Cs4I3Br (Im-3m)

Cs4I3Br was built from CsBr (Pm-3m) by replacing 75% of the Br by I in an ordered pattern.

Structure relaxed by PBE in the program VASP. Relaxed separately: MS2 (GPAW).

Computing times, on virtual CPUs of a shared server
Method | k-points | One run
PBE (VASP) | 4×4×4 | not given
MS2 (GPAW) | 4×4×4 | 3.9 min on 2 CPUs
One run is the wall time to compute the 8-atom cell from scratch, at fixed geometry with those k-points, plus any analysis of its bands, orbitals and charges, which differs between methods.

Spin-orbit coupling is left out of the properties listed below, though the crystal holds I. The formation energy's elemental references include the Br2 molecule and the I2 molecule.

The crystal is cubic (Im-3m). Its primitive cell in fractional coordinates:
a, b, c = 7.986, 7.986, 7.986 Å; α, β, γ = 109.47°, 109.47°, 109.47°
I 0.5 0 0
I 0.5 0.5 0.5
I 0 0 0.5
Br 0 0.5 0
Cs 0 0 0
Cs 0 0.5 0.5
Cs 0.5 0 0.5
Cs 0.5 0.5 0

Cs has 2 Br at 3.99 and 6 I at 3.99 Å.

Property | PBE | MS2
Band gap (eV) | 3.74 | 4.63
Formation energy (eV/atom) | −1.676 | −1.790
Volume per atom (Å³) | 49.01 | 47.45
Bulk modulus (GPa) | 10 | n/a
Harmonic-mean electron mass (m_e) | 0.306 | n/a
Harmonic-mean hole mass (m_e) | 1.00 | n/a
Mean electronic permittivity | 3.12 | n/a
Shear modulus (GPa) | 6 | n/a
Debye temperature from elasticity (K) | 105 | n/a

In PBE the gap is direct in this ordered cell; the valence edge is mainly I p; the conduction edge is mainly Cs s and I s.

At 0 K, PBE finds a vibration that is very soft or unstable, though local-orbital AM05 in the program SIESTA finds no imaginary vibration at the zone centre. Its PBE energy of mixing from CsBr and CsI in the Pm-3m structure is +9 meV/atom.